Orthorhombic InGa3PSb3 from first principles

This crystal was derived from InGa3PAs3 (Amm2; itself made from GaAs by substitution) by replacing As by Sb.

Structure relaxed by r2SCAN in our DFT code. Relaxed separately: PBEsol (our DFT code).

Computing times, on virtual CPUs of a shared AMD EPYC server
Method | k-points | One run
r2SCAN (our DFT code) | 9×6×6 | 2.2 min on 1 CPU
PBEsol (our DFT code) | 9×6×6 | 1.7 min on 1 CPU
TASK (VASP) | 9×6×6 | not given
r2SCAN+D4 (our DFT code) | 9×6×6 | 64 s on 1 CPU
HSE06 (our DFT code) | 9×6×6 | 75 s on 12 CPUs
One run is the wall time to compute the 8-atom cell from scratch, at fixed geometry with those k-points, plus any analysis of its bands, orbitals and charges, which differs between methods.

The formation energy's elemental references include orthorhombic P. For the thermal conductivity, force constants were fitted to randomly displaced supercells, with k-meshes of their own, for the phonons' Boltzmann equation with three-phonon, four-phonon and isotope scattering. The crystal is perfect, ordered and at its 0 K volume, and conduction and scattering by electrons are left out. With r2SCAN or PBEsol, half of about 90 measured crystals came within a fifth and nine in ten within a factor of 2, not counting the softest and most anharmonic, for which no value is given. Where a gap was too narrow for Born charges, long-range dipole forces are left out, which in tests changed a value by up to about 10%. A random alloy can conduct several times less than an ordered one, and tens of times less if its masses differ widely. A learned potential lacks long-range dipole forces, and is typically 10 to 25% from DFT.

data_InGa3PSb3
_symmetry_space_group_name_H-M 'Amm2'
_symmetry_Int_Tables_number 38
_cell_length_a 4.295
_cell_length_b 8.607
_cell_length_c 12.204
_cell_angle_alpha 90
_cell_angle_beta 90
_cell_angle_gamma 90
loop_
_atom_site_label
_atom_site_fract_x
_atom_site_fract_y
_atom_site_fract_z
P1 0.5 0 0.8748
Ga1 0 0 0.9881
Ga2 0.5 0.2669 0.2565
Sb1 0.5 0 0.3635
Sb2 0 0.2418 0.13
In1 0 0 0.5005

Method | Formation energy (eV/atom) | Volume per atom (Å³) | Mean lattice thermal conductivity at 300 K (W/(m K)) | Bulk modulus (GPa)
r2SCAN | −0.186 | 28.20 | 8.77 | n/a
PBEsol | −0.074 | 27.83 | 6.24 | 52

It has no band gap in r2SCAN.

At 0 K, r2SCAN finds no imaginary vibration at the zone centre.